Relaxed structures: In2Ga3AlSb6

In In2Ga3AlSb6, one Sb atom in 12 (site 5 of 6) was replaced by Se or Te. All runs used one cell of 24 atoms, in which the atoms and the lattice relaxed.

In2Ga3AlSb6 (P1), relaxed in r2SCAN (VASP):
24
Lattice="-2.571 -4.4431 7.2712 2.5721 -4.4439 -7.2713 11.5394 -2.2232 -0.0116" pbc="T T T"
Sb 5.231 -4.445 -6.324
Ga 8.959 -6.665 -3.673
Ga 1.306 -6.667 -3.608
Ga 5.133 -4.444 -3.637
Ga 1.305 -2.224 -3.608
Sb 11.528 -6.668 -2.848
Sb 7.7 -4.443 -2.822
Sb 3.86 -6.666 -2.72
Sb 3.859 -2.222 -2.72
In 7.675 -8.888 -0.009
Al 3.836 -6.667 0
In 0.033 -4.442 -0.022
In 7.674 -4.444 -0.009
Al 3.835 -2.223 0
Sb 2.66 -4.445 0.947
Sb 10.269 -8.887 1.013
Sb 6.303 -6.666 0.954
Sb 10.269 -4.444 1.013
Sb 6.302 -2.223 0.954
Ga 6.387 -6.664 3.599
Ga 2.561 -4.443 3.634
Sb 8.956 -6.668 4.423
Sb 5.128 -4.443 4.449
In -2.538 -4.442 7.25

Se substituting for Sb (site 5 of 6) in In2Ga3AlSb6 (P1), 1 in 12, relaxed in r2SCAN (VASP):
24
Lattice="-2.5889 -4.4653 7.2583 2.5678 -4.4376 -7.2487 11.5379 -2.1984 -0.0186" pbc="T T T"
Sb 5.265 -4.432 -6.288
Ga 12.796 -8.862 -3.632
Ga 8.92 -6.645 -3.645
Ga 5.159 -4.449 -3.596
Ga 1.321 -2.222 -3.576
Sb 11.499 -6.621 -2.847
Se 7.696 -4.415 -2.822
Sb 3.845 -6.669 -2.717
In 0.034 -8.897 0.019
In 7.674 -8.895 -0.004
Al 3.805 -6.673 -0.014
In 0.029 -4.46 -0.021
In 7.64 -4.449 -0.045
Al 3.824 -2.219 -0.01
Sb 6.274 -6.683 0.939
Sb 2.655 -4.443 0.942
Sb 6.289 -2.198 0.939
Sb 10.261 -8.871 1.025
Sb 10.246 -4.426 0.963
Ga 6.379 -6.673 3.602
Ga 2.533 -4.45 3.629
Sb 8.948 -6.664 4.432
Sb 5.095 -4.444 4.442
Sb 1.299 -6.675 4.551

Se substituting for Sb (site 5 of 6) in In2Ga3AlSb6 (P1), 1 in 12, relaxed in PBE (VASP):
24
Lattice="-2.6199 -4.5164 7.3501 2.5986 -4.4901 -7.3414 11.6691 -2.224 -0.0217" pbc="T T T"
Sb 5.33 -4.484 -6.379
Ga 12.94 -8.966 -3.678
Ga 9.025 -6.722 -3.699
Ga 5.216 -4.503 -3.651
Ga 1.339 -2.251 -3.621
Sb 11.632 -6.699 -2.878
Se 7.781 -4.467 -2.856
Sb 3.888 -6.748 -2.747
Sb 3.935 -2.237 -2.739
In 0.034 -8.999 0.02
In 7.76 -8.994 -0.009
Al 3.847 -6.749 -0.018
In 0.032 -4.513 -0.017
In 7.727 -4.496 -0.042
Al 3.865 -2.246 -0.016
Sb 6.34 -6.76 0.943
Sb 6.355 -2.217 0.943
Sb 10.376 -8.974 1.034
Sb 2.69 -4.495 0.951
Sb 10.366 -4.477 0.976
Ga 6.451 -6.753 3.642
Ga 2.56 -4.501 3.674
Sb 9.051 -6.744 4.49
Sb 5.153 -4.496 4.499

Te substituting for Sb (site 5 of 6) in In2Ga3AlSb6 (P1), 1 in 12, relaxed in r2SCAN (VASP):
24
Lattice="-2.5939 -4.4932 7.2975 2.5933 -4.4921 -7.2969 11.5664 -2.2455 -0.037" pbc="T T T"
Ga 9.027 -6.825 -3.719
Ga 5.043 -4.497 -3.674
Ga 1.308 -6.734 -3.617
Ga 1.314 -2.252 -3.606
Sb 11.583 -6.737 -2.881
Te 7.746 -4.492 -2.851
Sb 3.876 -6.76 -2.73
In 7.724 -8.982 -0.019
Al 3.819 -6.735 -0.02
In 0.027 -4.499 -0.027
Al 3.821 -2.254 -0.017
In 7.682 -4.49 0.066
Sb 2.68 -8.987 0.933
Sb 6.304 -6.762 0.927
Sb 2.667 -4.494 0.933
Sb 6.304 -2.218 0.924
Sb 10.316 -8.982 1.005
Sb 10.318 -4.489 0.983
Ga 6.437 -6.647 3.583
Ga 2.523 -4.499 3.627
Sb 8.998 -6.739 4.415
Sb 5.095 -4.489 4.459
Sb 1.284 -6.726 4.575
In -2.563 -4.482 7.273

Te substituting for Sb (site 5 of 6) in In2Ga3AlSb6 (P1), 1 in 12, relaxed in PBE (VASP):
24
Lattice="-2.6281 -4.5434 7.3804 2.6276 -4.5428 -7.3802 11.7083 -2.2708 -0.0413" pbc="T T T"
Ga 9.142 -6.899 -3.766
Ga 1.319 -6.812 -3.659
Ga 5.105 -4.542 -3.72
Ga 1.333 -2.276 -3.65
Sb 11.729 -6.811 -2.913
Te 7.836 -4.543 -2.883
Sb 3.921 -6.836 -2.76
In 0.034 -9.078 -0.018
In 7.818 -9.084 -0.018
Al 3.865 -6.81 -0.023
In 0.029 -4.551 -0.024
Al 3.868 -2.279 -0.018
In 7.773 -4.543 0.069
Sb 2.719 -9.088 0.936
Sb 6.374 -6.844 0.929
Sb 2.703 -4.544 0.938
Sb 6.376 -2.241 0.927
Sb 10.442 -9.084 1.009
Sb 10.444 -4.542 0.989
Ga 6.514 -6.726 3.62
Ga 2.56 -4.544 3.667
Sb 9.107 -6.818 4.467
Sb 5.16 -4.54 4.513
Sb 1.298 -6.794 4.629
